Relaxed structures: LiMgBN2

In LiMgBN2, one N atom in 18 was replaced by O or S. All runs used one cell of 45 atoms, in which the atoms and the lattice relaxed.

LiMgBN2 (I-4m2), relaxed in r2SCAN:
{"group": "I-4m2", "cell": {"a": 3.77, "c": 8.858}, "sites": [["B", "2d", 0, 0.5, 0.75], ["Li", "2a", 0, 0, 0], ["Mg", "2b", 0, 0, 0.5], ["N", "4f", 0, 0.5, 0.5991]]}

O substituting for N in LiMgBN2 (I-4m2), 1 in 18, relaxed in r2SCAN:
{"group": "Imm2", "cell": {"a": 11.401, "b": 11.417, "c": 8.781}, "sites": [["B", "2a", 0, 0, 0.2517], ["B", "4c", 0.1675, 0.5, 0.75], ["B", "4d", 0, 0.3327, 0.2488], ["B", "8e", 0.1659, 0.1653, 0.7492], ["Li", "2b", 0, 0.5, 0.0004], ["Li", "4c", 0.1743, 0, 0.5095], ["Li", "4d", 0, 0.1685, 0.9987], ["Li", "8e", 0.1674, 0.3344, 0.4982], ["Mg", "2b", 0, 0.5, 0.4999], ["Mg", "4c", 0.1684, 0, 0.9998], ["Mg", "4d", 0, 0.173, 0.505], ["Mg", "8e", 0.1662, 0.3327, 0.9982], ["N", "2a", 0, 0, 0.1032], ["N", "4c", 0.1664, 0.5, 0.5976], ["N", "4c", 0.1678, 0.5, 0.9024], ["N", "4d", 0, 0.3328, 0.0966], ["N", "4d", 0, 0.3337, 0.4013], ["N", "8e", 0.1656, 0.1644, 0.5965], ["N", "8e", 0.1657, 0.1656, 0.9014], ["O", "2a", 0, 0, 0.4015]]}

O substituting for N in LiMgBN2 (I-4m2), 1 in 18, relaxed in PBEsol:
{"group": "Imm2", "cell": {"a": 11.425, "b": 11.438, "c": 8.77}, "sites": [["B", "2a", 0, 0, 0.2515], ["B", "4c", 0.1675, 0.5, 0.75], ["B", "4d", 0, 0.3326, 0.2489], ["B", "8e", 0.1659, 0.1652, 0.7492], ["Li", "2b", 0, 0.5, 0.0005], ["Li", "4c", 0.1746, 0, 0.5097], ["Li", "4d", 0, 0.1685, 0.9986], ["Li", "8e", 0.1674, 0.3343, 0.4982], ["Mg", "2b", 0, 0.5, 0.5], ["Mg", "4c", 0.1683, 0, 0.9998], ["Mg", "4d", 0, 0.173, 0.5053], ["Mg", "8e", 0.1661, 0.3326, 0.9982], ["N", "2a", 0, 0, 0.102], ["N", "4c", 0.1664, 0.5, 0.5968], ["N", "4c", 0.1676, 0.5, 0.9033], ["N", "4d", 0, 0.3327, 0.0958], ["N", "4d", 0, 0.3338, 0.4022], ["N", "8e", 0.1657, 0.1656, 0.9022], ["N", "8e", 0.1658, 0.1645, 0.5956], ["O", "2a", 0, 0, 0.4021]]}

S substituting for N in LiMgBN2 (I-4m2), 1 in 18, relaxed in r2SCAN:
{"group": "Imm2", "cell": {"a": 11.455, "b": 11.594, "c": 8.901}, "sites": [["B", "2a", 0, 0, 0.2014], ["B", "4c", 0.1683, 0.5, 0.7536], ["B", "4d", 0, 0.3342, 0.2522], ["B", "8e", 0.1698, 0.1697, 0.7511], ["Li", "2b", 0, 0.5, 0.0051], ["Li", "4c", 0.1828, 0, 0.527], ["Li", "4d", 0, 0.1693, 0.985], ["Li", "8e", 0.17, 0.3359, 0.5014], ["Mg", "2b", 0, 0.5, 0.5059], ["Mg", "4c", 0.1734, 0, 0.9827], ["Mg", "4d", 0, 0.1899, 0.5245], ["Mg", "8e", 0.1649, 0.3324, 0.9992], ["N", "2a", 0, 0, 0.0575], ["N", "4c", 0.1661, 0.5, 0.9047], ["N", "4c", 0.1691, 0.5, 0.6025], ["N", "4d", 0, 0.3304, 0.1015], ["N", "4d", 0, 0.3387, 0.4031], ["N", "8e", 0.169, 0.1698, 0.6006], ["N", "8e", 0.1694, 0.1685, 0.9011], ["S", "2a", 0, 0, 0.3932]]}

S substituting for N in LiMgBN2 (I-4m2), 1 in 18, relaxed in PBEsol:
{"group": "Imm2", "cell": {"a": 11.474, "b": 11.614, "c": 8.887}, "sites": [["B", "2b", 0, 0.5, 0.2022], ["B", "4c", 0.1682, 0, 0.7535], ["B", "4d", 0, 0.1658, 0.2521], ["B", "8e", 0.1698, 0.3304, 0.7511], ["Li", "2a", 0, 0, 0.0052], ["Li", "4c", 0.1828, 0.5, 0.5271], ["Li", "4d", 0, 0.3307, 0.9852], ["Li", "8e", 0.17, 0.1641, 0.5012], ["Mg", "2a", 0, 0, 0.506], ["Mg", "4c", 0.1733, 0.5, 0.9827], ["Mg", "4d", 0, 0.3101, 0.5251], ["Mg", "8e", 0.1648, 0.1675, 0.9988], ["N", "2b", 0, 0.5, 0.0571], ["N", "4c", 0.1661, 0, 0.9055], ["N", "4c", 0.1691, 0, 0.6016], ["N", "4d", 0, 0.1613, 0.4038], ["N", "4d", 0, 0.1696, 0.1004], ["N", "8e", 0.1692, 0.3303, 0.5996], ["N", "8e", 0.1692, 0.3316, 0.902], ["S", "2b", 0, 0.5, 0.3949]]}
